Relaxed structures: HfZrCGe

In HfZrCGe, one Zr atom in 8 was replaced by Nb or W. All runs used one cell of 32 atoms, in which the atoms and the lattice relaxed.

HfZrCGe (P-6m2), relaxed in PBEsol (our DFT code):
{"group": "P-6m2", "cell": {"a": 3.276, "c": 13.624}, "sites": [["C", "2i", "2/3", "1/3", 0.2545], ["Ge", "1b", 0, 0, 0.5], ["Ge", "1c", "1/3", "2/3", 0], ["Hf", "2h", "1/3", "2/3", 0.3441], ["Zr", "2g", 0, 0, 0.1592]]}

HfZrCGe (P-6m2), relaxed in GAM (VASP):
{"group": "P-6m2", "cell": {"a": 3.255, "c": 14.006}, "sites": [["C", "2h", "1/3", "2/3", 0.2548], ["Ge", "1b", 0, 0, 0.5], ["Ge", "1e", "2/3", "1/3", 0], ["Hf", "2i", "2/3", "1/3", 0.3426], ["Zr", "2g", 0, 0, 0.1603]]}

HfZrCGe (P-6m2), relaxed in r2SCAN+SOC (our DFT code):
{"group": "P-6m2", "cell": {"a": 3.314, "c": 13.605}, "sites": [["C", "2h", "1/3", "2/3", 0.2556], ["Ge", "1b", 0, 0, 0.5], ["Ge", "1e", "2/3", "1/3", 0], ["Hf", "2i", "2/3", "1/3", 0.3449], ["Zr", "2g", 0, 0, 0.1591]]}

HfZrCGe (P-6m2), relaxed in HSE06 (our DFT code):
{"group": "P-6m2", "cell": {"a": 3.298, "c": 13.679}, "sites": [["C", "2h", "1/3", "2/3", 0.2541], ["Ge", "1b", 0, 0, 0.5], ["Ge", "1e", "2/3", "1/3", 0], ["Hf", "2i", "2/3", "1/3", 0.3435], ["Zr", "2g", 0, 0, 0.1593]]}

Nb substituting for Zr in HfZrCGe (P-6m2), 1 in 8, relaxed in r2SCAN (our DFT code):
{"group": "P3m1", "cell": {"a": 6.608, "c": 13.567}, "sites": [["C", "1c", "2/3", "1/3", 0.254], ["C", "1c", "2/3", "1/3", 0.7463], ["C", "3d", 0.1651, 0.3302, 0.2531], ["C", "3d", 0.1672, 0.3343, 0.7451], ["Ge", "1a", 0, 0, 0.4998], ["Ge", "1b", "1/3", "2/3", 0.999], ["Ge", "3d", 0.0016, 0.5008, 0.4996], ["Ge", "3d", 0.3141, 0.1571, 0.0026], ["Hf", "1b", "1/3", "2/3", 0.3419], ["Hf", "1b", "1/3", "2/3", 0.6559], ["Hf", "3d", 0.3332, 0.1666, 0.3439], ["Hf", "3d", 0.3341, 0.1671, 0.6555], ["Nb", "1a", 0, 0, 0.1645], ["Zr", "1a", 0, 0, 0.8393], ["Zr", "3d", 0.5001, 0.0002, 0.8434], ["Zr", "3d", 0.5004, 0.0008, 0.1567]]}

Nb substituting for Zr in HfZrCGe (P-6m2), 1 in 8, relaxed in PBEsol (our DFT code):
{"group": "P3m1", "cell": {"a": 6.532, "c": 13.574}, "sites": [["C", "1c", "2/3", "1/3", 0.2534], ["C", "1c", "2/3", "1/3", 0.7469], ["C", "3d", 0.1649, 0.3297, 0.2522], ["C", "3d", 0.1671, 0.3342, 0.746], ["Ge", "1a", 0, 0, 0.4998], ["Ge", "1b", "1/3", "2/3", 0.9992], ["Ge", "3d", 0.0017, 0.5009, 0.4996], ["Ge", "3d", 0.317, 0.1585, 0.0024], ["Hf", "1b", "1/3", "2/3", 0.3413], ["Hf", "1b", "1/3", "2/3", 0.6565], ["Hf", "3d", 0.3333, 0.1666, 0.3434], ["Hf", "3d", 0.334, 0.167, 0.6561], ["Nb", "1a", 0, 0, 0.1643], ["Zr", "1a", 0, 0, 0.8395], ["Zr", "3d", 0.5001, 0.0002, 0.843], ["Zr", "3d", 0.5004, 0.0009, 0.157]]}

Nb substituting for Zr in HfZrCGe (P-6m2), 1 in 8, relaxed in GAM (VASP):
{"group": "P3m1", "cell": {"a": 6.478, "c": 13.983}, "sites": [["C", "1c", "2/3", "1/3", 0.2537], ["C", "1c", "2/3", "1/3", 0.7465], ["C", "3d", 0.1643, 0.3286, 0.2517], ["C", "3d", 0.167, 0.334, 0.7462], ["Ge", "1a", 0, 0, 0.5], ["Ge", "1b", "1/3", "2/3", 0.9996], ["Ge", "3d", 0.0013, 0.5007, 0.4998], ["Ge", "3d", 0.322, 0.161, 0.0019], ["Hf", "1b", "1/3", "2/3", 0.3402], ["Hf", "1b", "1/3", "2/3", 0.6581], ["Hf", "3d", 0.3331, 0.1665, 0.3421], ["Hf", "3d", 0.3337, 0.1669, 0.6577], ["Nb", "1a", 0, 0, 0.1655], ["Zr", "1a", 0, 0, 0.8386], ["Zr", "3d", 0.5001, 0.0002, 0.8416], ["Zr", "3d", 0.5005, 0.001, 0.1582]]}

Nb substituting for Zr in HfZrCGe (P-6m2), 1 in 8, relaxed in r2SCAN+SOC (our DFT code):
{"group": "P3m1", "cell": {"a": 6.606, "c": 13.561}, "sites": [["C", "1c", "2/3", "1/3", 0.2542], ["C", "1c", "2/3", "1/3", 0.7461], ["C", "3d", 0.1651, 0.3303, 0.2533], ["C", "3d", 0.1672, 0.3343, 0.7449], ["Ge", "1a", 0, 0, 0.4997], ["Ge", "1b", "1/3", "2/3", 0.999], ["Ge", "3d", 0.0016, 0.5008, 0.4996], ["Ge", "3d", 0.3143, 0.1571, 0.0026], ["Hf", "1b", "1/3", "2/3", 0.342], ["Hf", "1b", "1/3", "2/3", 0.6557], ["Hf", "3d", 0.3332, 0.1666, 0.344], ["Hf", "3d", 0.3342, 0.1671, 0.6553], ["Nb", "1a", 0, 0, 0.1646], ["Zr", "1a", 0, 0, 0.8392], ["Zr", "3d", 0.5001, 0.0002, 0.8433], ["Zr", "3d", 0.5004, 0.0008, 0.1568]]}

Nb substituting for Zr in HfZrCGe (P-6m2), 1 in 8, relaxed in HSE06 (our DFT code):
{"group": "P3m1", "cell": {"a": 6.575, "c": 13.629}, "sites": [["C", "1c", "2/3", "1/3", 0.2528], ["C", "1c", "2/3", "1/3", 0.7475], ["C", "3d", 0.1649, 0.3298, 0.2517], ["C", "3d", 0.1671, 0.3341, 0.7465], ["Ge", "1a", 0, 0, 0.4998], ["Ge", "1b", "1/3", "2/3", 0.999], ["Ge", "3d", 0.0017, 0.5008, 0.4997], ["Ge", "3d", 0.3162, 0.1581, 0.0025], ["Hf", "1b", "1/3", "2/3", 0.3405], ["Hf", "1b", "1/3", "2/3", 0.6572], ["Hf", "3d", 0.3331, 0.1666, 0.3427], ["Hf", "3d", 0.334, 0.167, 0.6567], ["Nb", "1a", 0, 0, 0.1644], ["Zr", "1a", 0, 0, 0.8394], ["Zr", "3d", 0.5001, 0.0002, 0.843], ["Zr", "3d", 0.5004, 0.0009, 0.157]]}

W substituting for Zr in HfZrCGe (P-6m2), 1 in 8, relaxed in r2SCAN (our DFT code):
{"group": "P3m1", "cell": {"a": 6.602, "c": 13.494}, "sites": [["C", "1c", "2/3", "1/3", 0.2535], ["C", "1c", "2/3", "1/3", 0.7479], ["C", "3d", 0.1641, 0.3282, 0.2505], ["C", "3d", 0.1677, 0.3353, 0.7459], ["Ge", "1a", 0, 0, 0.4996], ["Ge", "1b", "1/3", "2/3", 0.9995], ["Ge", "3d", 0.0025, 0.5013, 0.4989], ["Ge", "3d", 0.3001, 0.15, 0.0049], ["Hf", "1b", "1/3", "2/3", 0.3391], ["Hf", "1b", "1/3", "2/3", 0.6561], ["Hf", "3d", 0.3327, 0.1664, 0.3431], ["Hf", "3d", 0.335, 0.1675, 0.6556], ["W", "1a", 0, 0, 0.1688], ["Zr", "1a", 0, 0, 0.8379], ["Zr", "3d", 0.5, 0, 0.8457], ["Zr", "3d", 0.501, 0.002, 0.1547]]}

W substituting for Zr in HfZrCGe (P-6m2), 1 in 8, relaxed in PBEsol (our DFT code):
{"group": "P3m1", "cell": {"a": 6.524, "c": 13.508}, "sites": [["C", "1c", "2/3", "1/3", 0.253], ["C", "1c", "2/3", "1/3", 0.7482], ["C", "3d", 0.1636, 0.3271, 0.25], ["C", "3d", 0.1675, 0.335, 0.7467], ["Ge", "1a", 0, 0, 0.4996], ["Ge", "1b", "1/3", "2/3", 0.9996], ["Ge", "3d", 0.0029, 0.5014, 0.4991], ["Ge", "3d", 0.3046, 0.1523, 0.0044], ["Hf", "1b", "1/3", "2/3", 0.3387], ["Hf", "1b", "1/3", "2/3", 0.6567], ["Hf", "3d", 0.3332, 0.1666, 0.343], ["Hf", "3d", 0.3347, 0.1673, 0.6561], ["W", "1a", 0, 0, 0.1679], ["Zr", "1a", 0, 0, 0.8384], ["Zr", "3d", 0.5001, 0.0001, 0.8451], ["Zr", "3d", 0.5011, 0.0021, 0.1551]]}

W substituting for Zr in HfZrCGe (P-6m2), 1 in 8, relaxed in GAM (VASP):
{"group": "P3m1", "cell": {"a": 6.448, "c": 13.98}, "sites": [["C", "1c", "2/3", "1/3", 0.2529], ["C", "1c", "2/3", "1/3", 0.7471], ["C", "3d", 0.1623, 0.3246, 0.2496], ["C", "3d", 0.1674, 0.3347, 0.7468], ["Ge", "1a", 0, 0, 0.5001], ["Ge", "1b", "1/3", "2/3", 0.9998], ["Ge", "3d", 0.0027, 0.5014, 0.4996], ["Ge", "3d", 0.3134, 0.1567, 0.0032], ["Hf", "1b", "1/3", "2/3", 0.3385], ["Hf", "1b", "1/3", "2/3", 0.6583], ["Hf", "3d", 0.3329, 0.1665, 0.3422], ["Hf", "3d", 0.3339, 0.167, 0.6576], ["W", "1a", 0, 0, 0.1694], ["Zr", "1a", 0, 0, 0.838], ["Zr", "3d", 0.5001, 0.0002, 0.8433], ["Zr", "3d", 0.5011, 0.0021, 0.1564]]}

W substituting for Zr in HfZrCGe (P-6m2), 1 in 8, relaxed in r2SCAN+SOC (our DFT code):
{"group": "P3m1", "cell": {"a": 6.599, "c": 13.491}, "sites": [["C", "1c", "2/3", "1/3", 0.2537], ["C", "1c", "2/3", "1/3", 0.7477], ["C", "3d", 0.1642, 0.3283, 0.2508], ["C", "3d", 0.1677, 0.3354, 0.7457], ["Ge", "1a", 0, 0, 0.4996], ["Ge", "1b", "1/3", "2/3", 0.9996], ["Ge", "3d", 0.0025, 0.5012, 0.4989], ["Ge", "3d", 0.2998, 0.1499, 0.0048], ["Hf", "1b", "1/3", "2/3", 0.3393], ["Hf", "1b", "1/3", "2/3", 0.656], ["Hf", "3d", 0.3328, 0.1664, 0.3432], ["Hf", "3d", 0.335, 0.1675, 0.6555], ["W", "1a", 0, 0, 0.1689], ["Zr", "1a", 0, 0, 0.8378], ["Zr", "3d", 0.5, 0, 0.8456], ["Zr", "3d", 0.501, 0.0021, 0.1548]]}

W substituting for Zr in HfZrCGe (P-6m2), 1 in 8, relaxed in HSE06 (our DFT code):
{"group": "P3m1", "cell": {"a": 6.57, "c": 13.548}, "sites": [["C", "1c", "2/3", "1/3", 0.2525], ["C", "1c", "2/3", "1/3", 0.7491], ["C", "3d", 0.164, 0.3281, 0.2495], ["C", "3d", 0.1675, 0.335, 0.7472], ["Ge", "1a", 0, 0, 0.4996], ["Ge", "1b", "1/3", "2/3", 0.9995], ["Ge", "3d", 0.0025, 0.5012, 0.499], ["Ge", "3d", 0.3031, 0.1516, 0.0046], ["Hf", "1b", "1/3", "2/3", 0.3379], ["Hf", "1b", "1/3", "2/3", 0.6575], ["Hf", "3d", 0.3326, 0.1663, 0.342], ["Hf", "3d", 0.3349, 0.1674, 0.6568], ["W", "1a", 0, 0, 0.1678], ["Zr", "1a", 0, 0, 0.8383], ["Zr", "3d", 0.5, 0, 0.8453], ["Zr", "3d", 0.501, 0.0021, 0.155]]}
